Crystal record: W3VO8 (Cmmm)

W3VO8 was derived from Nb3VO8 (Cmmm; itself made from NbO2 by substitution) by replacing Nb by W.

We optimised the atoms and lattice with plane-wave PBE in VASP, keeping the symmetry.

Computing times, on virtual CPUs of a shared server
Method | k-points | One run
PBE (VASP) | 7×7×5 | 2.4 min on 2 CPUs
One run is the wall time to compute the 12-atom cell from scratch, at fixed geometry with those k-points, plus any analysis of its bands, orbitals and charges, which differs between methods.

A machine-learned potential finds that this structure, once disturbed, distorts and gains at least 11 meV per atom. The density of states is a broadened average over interpolated bands, and can be 20% or more from the value at the Fermi level itself. The properties listed below are for a state without spin. A further run found that under PBE a magnetic state lies lower, so the missing moment comes from the set-up and isn't that functional's prediction.

Property | PBE
Formation energy (eV/atom) | −2.018
Volume per atom (Å³) | 11.02
Density of states within 0.4 eV of E_F (states/eV per atom) | 0.45

It has no band gap in PBE, and the states at the Fermi level are mainly W d and V d. The machine-learned potential PET-OMat-S has no result, as it relaxes the crystal to another structure.

The crystal is orthorhombic (Cmmm). Its primitive cell in fractional coordinates:
a, b, c = 4.873, 4.873, 5.569 Å; α, β, γ = 90°, 90°, 90.32°
O 0.2918 0.7082 0
O 0.7884 0.7884 0.2486
O 0.7082 0.2918 0
O 0.2116 0.2116 0.2486
O 0.2747 0.7253 0.5
O 0.7884 0.7884 0.7514
O 0.7253 0.2747 0.5
O 0.2116 0.2116 0.7514
V 0 0 0.5
W 0.5 0.5 0.2739
W 0 0 0
W 0.5 0.5 0.7261